Relaxed structures: VW4N5

Biaxial strain was applied to VW4N5 in the (0001) plane. Positive strain is tensile. The atoms and the rest of the lattice relaxed, so that the only stress is the imposed one.

VW4N5 (P-6m2), relaxed in PBE (VASP):
{"group": "P-6m2", "cell": {"a": 2.856, "c": 14.237}, "sites": [["N", "1e", "2/3", "1/3", 0], ["N", "2i", "2/3", "1/3", 0.2081], ["N", "2i", "2/3", "1/3", 0.4064], ["V", "1b", 0, 0, 0.5], ["W", "2g", 0, 0, 0.1024], ["W", "2g", 0, 0, 0.3072]]}

VW4N5 (P-6m2), -0.75% biaxial strain in the (0001) plane, relaxed in PBE (VASP):
{"group": "P-6m2", "cell": {"a": 2.835, "c": 14.309}, "sites": [["N", "1e", "2/3", "1/3", 0], ["N", "2i", "2/3", "1/3", 0.2084], ["N", "2i", "2/3", "1/3", 0.4068], ["V", "1b", 0, 0, 0.5], ["W", "2g", 0, 0, 0.1027], ["W", "2g", 0, 0, 0.3075]]}

VW4N5 (P-6m2), -1.5% biaxial strain in the (0001) plane, relaxed in PBE (VASP):
{"group": "P-6m2", "cell": {"a": 2.813, "c": 14.378}, "sites": [["N", "1e", "2/3", "1/3", 0], ["N", "2i", "2/3", "1/3", 0.2088], ["N", "2i", "2/3", "1/3", 0.4072], ["V", "1b", 0, 0, 0.5], ["W", "2g", 0, 0, 0.1029], ["W", "2g", 0, 0, 0.3078]]}

VW4N5 (P-6m2), -2.25% biaxial strain in the (0001) plane, relaxed in PBE (VASP):
{"group": "P-6m2", "cell": {"a": 2.792, "c": 14.452}, "sites": [["N", "1e", "2/3", "1/3", 0], ["N", "2i", "2/3", "1/3", 0.2094], ["N", "2i", "2/3", "1/3", 0.4077], ["V", "1b", 0, 0, 0.5], ["W", "2g", 0, 0, 0.1032], ["W", "2g", 0, 0, 0.3082]]}

VW4N5 (P-6m2), -2.25% biaxial strain in the (0001) plane, other dimensions held, relaxed in PBE (VASP):
{"group": "P-6m2", "cell": {"a": 2.792, "c": 14.237}, "sites": [["N", "1e", "2/3", "1/3", 0], ["N", "2i", "2/3", "1/3", 0.2084], ["N", "2i", "2/3", "1/3", 0.4077], ["V", "1b", 0, 0, 0.5], ["W", "2g", 0, 0, 0.1029], ["W", "2g", 0, 0, 0.3079]]}
